Relaxed structures: Ga3AlP4

In Ga3AlP4, a fraction x of the P atoms was replaced by N. Every composition used one cell of 8 atoms with 4 of these sites, and the atoms and the lattice relaxed.

Ga3AlP4 (Pm), relaxed in HSE06 (our DFT code):
{"group": "Pm", "cell": {"a": 6.348, "b": 3.858, "c": 6.678, "beta": 90.02}, "sites": [["Al", "1a", 0.9992, 0, 0.8331], ["Ga", "1a", 0.5001, 0, 0.1668], ["Ga", "1b", 0, 0.5, 0.3334], ["Ga", "1b", 0.5002, 0.5, 0.6667], ["P", "1a", 0.3735, 0, 0.8333], ["P", "1a", 0.8743, 0, 0.1665], ["P", "1b", 0.3744, 0.5, 0.3334], ["P", "1b", 0.8743, 0.5, 0.6669]]}

Ga3AlP4 (Pm), relaxed in PBEsol (our DFT code):
{"group": "Pm", "cell": {"a": 6.326, "b": 3.841, "c": 6.65, "beta": 90.02}, "sites": [["Al", "1a", 0.9993, 0, 0.8331], ["Ga", "1a", 0.5002, 0, 0.1671], ["Ga", "1b", 0.0001, 0.5, 0.3334], ["Ga", "1b", 0.5003, 0.5, 0.6664], ["P", "1a", 0.3744, 0, 0.8334], ["P", "1a", 0.8739, 0, 0.1673], ["P", "1b", 0.3741, 0.5, 0.3333], ["P", "1b", 0.8737, 0.5, 0.6661]]}

Ga3AlP4 (Pm), relaxed in r2SCAN (our DFT code):
{"group": "Pm", "cell": {"a": 6.343, "b": 3.85, "c": 6.665, "beta": 90.02}, "sites": [["Al", "1a", 0.9993, 0, 0.833], ["Ga", "1a", 0.5003, 0, 0.167], ["Ga", "1b", 0.0001, 0.5, 0.3335], ["Ga", "1b", 0.5004, 0.5, 0.6665], ["P", "1a", 0.3739, 0, 0.8333], ["P", "1a", 0.874, 0, 0.1669], ["P", "1b", 0.3741, 0.5, 0.3333], ["P", "1b", 0.8739, 0.5, 0.6664]]}

Ga3AlP3N (Pm), relaxed in PBEsol (our DFT code):
{"group": "Pm", "cell": {"a": 6.018, "b": 3.639, "c": 6.372, "beta": 90.57}, "sites": [["Al", "1a", 0.9749, 0, 0.7924], ["Ga", "1a", 0.4859, 0, 0.1643], ["Ga", "1b", 0.551, 0.5, 0.6698], ["Ga", "1b", 0.9834, 0.5, 0.3699], ["N", "1b", 0.8828, 0.5, 0.6727], ["P", "1a", 0.3751, 0, 0.8193], ["P", "1a", 0.8724, 0, 0.1629], ["P", "1b", 0.3705, 0.5, 0.3487]]}

Ga3AlP3N (Pm), relaxed in r2SCAN (our DFT code):
{"group": "Pm", "cell": {"a": 6.034, "b": 3.645, "c": 6.384, "beta": 90.5}, "sites": [["Al", "1a", 0.9758, 0, 0.7935], ["Ga", "1a", 0.4866, 0, 0.1646], ["Ga", "1b", 0.5498, 0.5, 0.6692], ["Ga", "1b", 0.9839, 0.5, 0.3692], ["N", "1b", 0.8821, 0.5, 0.6722], ["P", "1a", 0.3752, 0, 0.8202], ["P", "1a", 0.8719, 0, 0.1633], ["P", "1b", 0.3707, 0.5, 0.3478]]}

Ga3AlP2N2 (Pm), relaxed in HSE06 (our DFT code):
{"group": "Pm", "cell": {"a": 5.719, "b": 3.511, "c": 6.078, "beta": 90.45}, "sites": [["Al", "1a", 0.0346, 0, 0.1309], ["Ga", "1a", 0.533, 0, 0.8661], ["Ga", "1b", 0.4664, 0.5, 0.2947], ["Ga", "1b", 0.9678, 0.5, 0.7048], ["N", "1a", 0.3668, 0, 0.15], ["N", "1a", 0.878, 0, 0.8547], ["P", "1b", 0.3752, 0.5, 0.6708], ["P", "1b", 0.8743, 0.5, 0.3281]]}

Ga3AlP2N2 (Pm), relaxed in PBEsol (our DFT code):
{"group": "Pm", "cell": {"a": 5.715, "b": 3.505, "c": 6.063, "beta": 90.4}, "sites": [["Al", "1a", 0.0347, 0, 0.1316], ["Ga", "1a", 0.5328, 0, 0.8648], ["Ga", "1b", 0.467, 0.5, 0.2945], ["Ga", "1b", 0.9679, 0.5, 0.7051], ["N", "1a", 0.3677, 0, 0.1499], ["N", "1a", 0.8775, 0, 0.8545], ["P", "1b", 0.3747, 0.5, 0.6702], ["P", "1b", 0.8738, 0.5, 0.3294]]}

Ga3AlP2N2 (Pm), relaxed in r2SCAN (our DFT code):
{"group": "Pm", "cell": {"a": 5.722, "b": 3.511, "c": 6.071, "beta": 90.45}, "sites": [["Al", "1a", 0.0341, 0, 0.1315], ["Ga", "1a", 0.5325, 0, 0.8651], ["Ga", "1b", 0.4675, 0.5, 0.2953], ["Ga", "1b", 0.9686, 0.5, 0.7041], ["N", "1a", 0.3665, 0, 0.15], ["N", "1a", 0.8778, 0, 0.8547], ["P", "1b", 0.3751, 0.5, 0.6709], ["P", "1b", 0.8739, 0.5, 0.3284]]}

Ga3AlP2N2 (Pm), relaxed in TM (VASP):
{"group": "Pm", "cell": {"a": 5.721, "b": 3.51, "c": 6.05, "beta": 90.55}, "sites": [["Al", "1a", 0.0336, 0, 0.1337], ["Ga", "1a", 0.534, 0, 0.8633], ["Ga", "1b", 0.4671, 0.5, 0.2921], ["Ga", "1b", 0.9696, 0.5, 0.7076], ["N", "1a", 0.365, 0, 0.1484], ["N", "1a", 0.8785, 0, 0.8562], ["P", "1b", 0.3749, 0.5, 0.6686], ["P", "1b", 0.8732, 0.5, 0.3301]]}

Ga3AlPN3 (Pm), relaxed in HSE06 (our DFT code):
{"group": "Pm", "cell": {"a": 5.423, "b": 3.32, "c": 5.809, "beta": 90.44}, "sites": [["Al", "1a", 0.0103, 0, 0.1668], ["Ga", "1a", 0.5193, 0, 0.8708], ["Ga", "1b", 0.5164, 0.5, 0.2988], ["Ga", "1b", 0.9498, 0.5, 0.6677], ["N", "1a", 0.37, 0, 0.1692], ["N", "1a", 0.8766, 0, 0.8529], ["N", "1b", 0.8837, 0.5, 0.3142], ["P", "1b", 0.3699, 0.5, 0.6596]]}

Ga3AlN4 (Pm), relaxed in HSE06 (our DFT code):
{"group": "Pm", "cell": {"a": 5.132, "b": 3.164, "c": 5.478, "beta": 90.03}, "sites": [["Al", "1a", 0.9973, 0, 0.8329], ["Ga", "1a", 0.4985, 0, 0.1649], ["Ga", "1b", 0.4982, 0.5, 0.6685], ["Ga", "1b", 0.9981, 0.5, 0.3337], ["N", "1a", 0.3665, 0, 0.8327], ["N", "1a", 0.8787, 0, 0.1596], ["N", "1b", 0.378, 0.5, 0.3338], ["N", "1b", 0.8807, 0.5, 0.6739]]}
